Relaxed structures: LiSr3Ru2O9

One point defect at a time was put into LiSr3Ru2O9: Sr vacancy (site 1 of 2); Ru vacancy; H interstitial. The perfect cell has 45 atoms. Its lattice was held, and the atoms relaxed.

A neutral Sr vacancy (site 1 of 2) in LiSr3Ru2O9 (P-3), 45-atom cell, relaxed in r2SCAN:
{"group": "R-3", "cell": {"a": 9.556, "c": 20.332}, "sites": [["Li", "3b", 0, 0, 0.5], ["Li", "6c", 0, 0, 0.1657], ["O", "9e", 0, 0.5, 0], ["O", "18f", 0.0001, 0.1771, 0.8875], ["O", "18f", 0.0007, 0.1737, 0.5598], ["O", "18f", 0.0014, 0.8282, 0.7727], ["O", "18f", 0.003, 0.5017, 0.6668], ["Ru", "18f", 0.0008, 0.3266, 0.9435], ["Sr", "6c", 0, 0, 0.3334], ["Sr", "18f", 0.0003, 0.6687, 0.553]]}

A neutral Sr vacancy (site 1 of 2) in LiSr3Ru2O9 (P-3), 45-atom cell, relaxed in PBEsol:
{"group": "R-3", "cell": {"a": 9.506, "c": 20.225}, "sites": [["Li", "3b", 0, 0, 0.5], ["Li", "6c", 0, 0, 0.1657], ["O", "9e", 0, 0.5, 0], ["O", "18f", 0.0001, 0.1726, 0.5596], ["O", "18f", 0.0003, 0.1772, 0.8871], ["O", "18f", 0.0008, 0.8289, 0.7728], ["O", "18f", 0.0028, 0.5017, 0.6668], ["Ru", "18f", 0.0008, 0.3274, 0.9438], ["Sr", "6c", 0, 0, 0.3333], ["Sr", "18f", 0.0011, 0.6655, 0.2189]]}

A neutral Ru vacancy in LiSr3Ru2O9 (P-3), 45-atom cell, relaxed in r2SCAN:
{"group": "R3", "cell": {"a": 9.556, "c": 20.332}, "sites": [["Li", "9b", 0.0021, 0.3472, 0.9997], ["O", "9b", 0.0024, 0.837, 0.5021], ["O", "9b", 0.0176, 0.1919, 0.9461], ["O", "9b", 0.0242, 0.1692, 0.2741], ["O", "9b", 0.1496, 0.8137, 0.3866], ["O", "9b", 0.1557, 0.6789, 0.4959], ["O", "9b", 0.1594, 0.0028, 0.6097], ["O", "9b", 0.1677, 0.8311, 0.7226], ["O", "9b", 0.169, 0.3412, 0.0678], ["O", "9b", 0.1731, 0.1549, 0.166], ["Ru", "3a", 0, 0, 0.2237], ["Ru", "3a", 0, 0, 0.5592], ["Ru", "9b", 0.013, 0.6747, 0.7734], ["Sr", "3a", 0, 0, 0.0315], ["Sr", "3a", 0, 0, 0.3896], ["Sr", "3a", 0, 0, 0.723], ["Sr", "9b", 0.0142, 0.3435, 0.5083], ["Sr", "9b", 0.0299, 0.6737, 0.6087]]}

A neutral Ru vacancy in LiSr3Ru2O9 (P-3), 45-atom cell, relaxed in PBEsol:
{"group": "R3", "cell": {"a": 9.506, "c": 20.225}, "sites": [["Li", "9b", 0.0025, 0.3468, 0.6669], ["O", "9b", 0.0007, 0.835, 0.1682], ["O", "9b", 0.0172, 0.1901, 0.613], ["O", "9b", 0.024, 0.1701, 0.9408], ["O", "9b", 0.1502, 0.8153, 0.0537], ["O", "9b", 0.1575, 0.6782, 0.1631], ["O", "9b", 0.1592, 0.0007, 0.2763], ["O", "9b", 0.1674, 0.8313, 0.3894], ["O", "9b", 0.1674, 0.3401, 0.7326], ["O", "9b", 0.1729, 0.1556, 0.8326], ["Ru", "3a", 0, 0, 0.2254], ["Ru", "3a", 0, 0, 0.89], ["Ru", "9b", 0.0121, 0.6733, 0.4404], ["Sr", "3a", 0, 0, 0.0553], ["Sr", "3a", 0, 0, 0.3904], ["Sr", "3a", 0, 0, 0.6983], ["Sr", "9b", 0.0165, 0.3459, 0.1752], ["Sr", "9b", 0.03, 0.6733, 0.2757]]}

A neutral H interstitial in LiSr3Ru2O9 (P-3), 45-atom cell, relaxed in r2SCAN:
46
Lattice="2.7585 4.7778 6.7774 5.5169 0 -6.7774 -2.7585 4.7778 -6.7774" pbc="T T T"
Sr 2.711 4.794 -10.397
H 3.753 4.87 -8.128
O 1.327 3.99 -7.959
O 2.905 6.323 -8.045
O 4.106 3.968 -7.931
Li 2.651 4.774 -6.613
Sr 0.009 3.205 -5.765
Sr 5.526 3.232 -5.773
Sr 2.757 7.943 -5.779
O 4.074 0.839 -5.644
O 2.743 3.15 -5.58
O -1.346 5.638 -5.622
O 1.327 5.619 -5.597
O 4.194 5.603 -5.584
O 5.526 7.923 -5.625
Ru 2.768 1.602 -4.553
Ru -0.009 6.405 -4.544
Ru 5.524 6.387 -4.537
O 2.781 0.015 -3.416
O -1.35 2.419 -3.433
O 1.416 2.4 -3.377
O 4.185 2.373 -3.43
O -0.018 4.809 -3.415
Sr 2.788 4.8 -3.375
O 5.502 4.808 -3.355
O 1.4 7.189 -3.405
O 4.167 7.208 -3.403
Ru 0.043 3.205 -2.32
Ru 5.557 3.165 -2.272
Ru 2.788 7.996 -2.264
O -0.041 1.71 -1.201
O 4.194 3.838 -1.179
O 1.3 4.017 -1.213
O 6.857 3.956 -1.2
O 2.794 6.438 -1.209
O 1.432 8.756 -1.211
Sr 5.513 6.368 -1.054
Sr 2.769 1.591 -1.045
Sr 0.135 6.498 -1.026
Li 0.006 0.043 -0.06
Li 2.778 4.78 -0.015
O 2.782 3.145 1.155
O 1.339 5.604 1.185
O 4.181 5.615 1.177
O 1.405 2.449 3.339
Sr 2.77 4.798 3.349

A neutral H interstitial in LiSr3Ru2O9 (P-3), 45-atom cell, relaxed in PBEsol:
46
Lattice="2.744 4.7528 6.7416 5.4881 0 -6.7416 -2.744 4.7528 -6.7416" pbc="T T T"
Sr 2.695 4.766 -10.36
H 3.713 4.898 -8.1
O 2.912 6.267 -8.013
O 1.319 3.97 -7.904
O 4.08 3.966 -7.906
Li 2.641 4.743 -6.58
Sr 5.495 3.217 -5.756
Sr 2.746 7.895 -5.759
Sr 0.013 3.186 -5.742
O 4.05 0.819 -5.616
O 2.737 3.133 -5.56
O -1.343 5.609 -5.598
O 1.323 5.584 -5.573
O 4.165 5.571 -5.553
O 5.506 7.879 -5.601
Ru 2.751 1.593 -4.521
Ru -0.006 6.372 -4.519
Ru 5.497 6.35 -4.505
O 2.761 0.017 -3.39
O -1.341 2.405 -3.417
O 1.411 2.395 -3.353
O 4.166 2.357 -3.415
O -0.019 4.789 -3.398
Sr 2.775 4.773 -3.355
O 1.396 7.149 -3.389
O 4.148 7.178 -3.383
O 5.464 4.787 -3.322
Ru 5.53 3.144 -2.266
Ru 0.034 3.198 -2.308
Ru 2.774 7.953 -2.254
O -0.048 1.705 -1.185
O 4.168 3.795 -1.16
O 6.824 3.932 -1.184
O 1.294 4.003 -1.198
O 2.783 6.395 -1.199
O 1.417 8.706 -1.198
Sr 2.745 1.579 -1.029
Sr 5.487 6.336 -1.035
Sr 0.144 6.464 -1.008
Li 0.003 0.042 -0.061
Li 2.765 4.751 -0.016
O 2.775 3.132 1.141
O 1.334 5.557 1.182
O 4.149 5.589 1.172
O 1.4 2.449 3.312
Sr 2.756 4.773 3.33
